Relaxed structures: AgCuCoSn

Superlattices of AgCuCoSn and AuCuCoSn were built with (100) interfaces. Each has n planes of Ag and then n of Au, and n was varied. Indices refer to the conventional cell of the ordered crystal (Pmmm). On the tetragonal axes of the simpler crystal in which Cu and Co aren't told apart, (100) is of the type {001}. Each stands free: its atoms and lattice relaxed, so the two kinds of layer share one in-plane lattice. The two pure crystals are given unstrained, in the same structure.

AgCuCoSn (Pmmm), unstable to distortion according to a learned potential, relaxed in HISS:
{"group": "Pmmm", "cell": {"a": 3.468, "b": 3.929, "c": 4.331}, "sites": [["Ag", "1g", 0, 0.5, 0.5], ["Co", "1f", 0.5, 0.5, 0], ["Cu", "1d", 0.5, 0, 0.5], ["Sn", "1a", 0, 0, 0]]}

AgAuCu2Co2Sn2 (Pmmm), 1 + 1 superlattice, unstable to distortion according to a learned potential, relaxed in PBEsol (doubtful: the cells may be in different spin or electronic states, so their differences needn't come from the stated change):
{"group": "Pmmm", "cell": {"a": 3.915, "b": 4.179, "c": 7.102}, "sites": [["Ag", "1h", 0.5, 0.5, 0.5], ["Au", "1f", 0.5, 0.5, 0], ["Co", "2s", 0.5, 0, 0.2488], ["Cu", "2r", 0, 0.5, 0.2507], ["Sn", "1a", 0, 0, 0], ["Sn", "1c", 0, 0, 0.5]]}

AgAuCu2Co2Sn2 (Pmmm), 1 + 1 superlattice, unstable to distortion according to a learned potential, relaxed in HISS (doubtful: the cells may be in different spin or electronic states, so their differences needn't come from the stated change):
{"group": "Pmmm", "cell": {"a": 3.893, "b": 4.286, "c": 7.045}, "sites": [["Ag", "1h", 0.5, 0.5, 0.5], ["Au", "1f", 0.5, 0.5, 0], ["Co", "2s", 0.5, 0, 0.2484], ["Cu", "2r", 0, 0.5, 0.2505], ["Sn", "1a", 0, 0, 0], ["Sn", "1c", 0, 0, 0.5]]}

AgAuCu2Co2Sn2 (Pmmm), 1 + 1 superlattice, unstable to distortion according to a learned potential, relaxed in HSE06 (doubtful: the cells may be in different spin or electronic states, so their differences needn't come from the stated change):
{"group": "Pmmm", "cell": {"a": 3.917, "b": 4.286, "c": 7.078}, "sites": [["Ag", "1h", 0.5, 0.5, 0.5], ["Au", "1f", 0.5, 0.5, 0], ["Co", "2s", 0.5, 0, 0.2483], ["Cu", "2r", 0, 0.5, 0.2505], ["Sn", "1a", 0, 0, 0], ["Sn", "1c", 0, 0, 0.5]]}

AgAuCu2Co2Sn2 (Pmmm), 2 + 2 superlattice, spin-polarized, relaxed in PBEsol (doubtful: the cells may be in different spin or electronic states, so their differences needn't come from the stated change):
{"group": "Pmmm", "cell": {"a": 3.926, "b": 4.178, "c": 14.173}, "sites": [["Ag", "2t", 0.5, 0.5, 0.3756], ["Au", "2t", 0.5, 0.5, 0.1257], ["Co", "1b", 0.5, 0, 0], ["Co", "1d", 0.5, 0, 0.5], ["Co", "2s", 0.5, 0, 0.25], ["Cu", "1e", 0, 0.5, 0], ["Cu", "1g", 0, 0.5, 0.5], ["Cu", "2r", 0, 0.5, 0.2509], ["Sn", "2q", 0, 0, 0.1252], ["Sn", "2q", 0, 0, 0.3752]]}

AgAuCu2Co2Sn2 (Pmmm), 2 + 2 superlattice, spin-polarized, relaxed in r2SCAN (second run) (doubtful: the cells may be in different spin or electronic states, so their differences needn't come from the stated change):
{"group": "Pmmm", "cell": {"a": 4.198, "b": 4.333, "c": 13.515}, "sites": [["Ag", "2t", 0.5, 0.5, 0.3761], ["Au", "2t", 0.5, 0.5, 0.1265], ["Co", "1b", 0.5, 0, 0], ["Co", "1d", 0.5, 0, 0.5], ["Co", "2s", 0.5, 0, 0.2497], ["Cu", "1e", 0, 0.5, 0], ["Cu", "1g", 0, 0.5, 0.5], ["Cu", "2r", 0, 0.5, 0.2509], ["Sn", "2q", 0, 0, 0.1258], ["Sn", "2q", 0, 0, 0.376]]}

AuCuCoSn (Pmmm), relaxed in PBEsol (doubtful: the cells may be in different spin or electronic states, so their differences needn't come from the stated change):
{"group": "Pmmm", "cell": {"a": 3.604, "b": 3.897, "c": 4.147}, "sites": [["Au", "1g", 0, 0.5, 0.5], ["Co", "1f", 0.5, 0.5, 0], ["Cu", "1d", 0.5, 0, 0.5], ["Sn", "1a", 0, 0, 0]]}

AuCuCoSn (Pmmm), relaxed in HISS (doubtful: the cells may be in different spin or electronic states, so their differences needn't come from the stated change):
{"group": "Pmmm", "cell": {"a": 3.657, "b": 3.858, "c": 4.15}, "sites": [["Au", "1g", 0, 0.5, 0.5], ["Co", "1f", 0.5, 0.5, 0], ["Cu", "1d", 0.5, 0, 0.5], ["Sn", "1a", 0, 0, 0]]}

AuCuCoSn (Pmmm), relaxed in HSE06 (doubtful: the cells may be in different spin or electronic states, so their differences needn't come from the stated change):
{"group": "Pmmm", "cell": {"a": 3.645, "b": 3.887, "c": 4.18}, "sites": [["Au", "1g", 0, 0.5, 0.5], ["Co", "1f", 0.5, 0.5, 0], ["Cu", "1d", 0.5, 0, 0.5], ["Sn", "1a", 0, 0, 0]]}
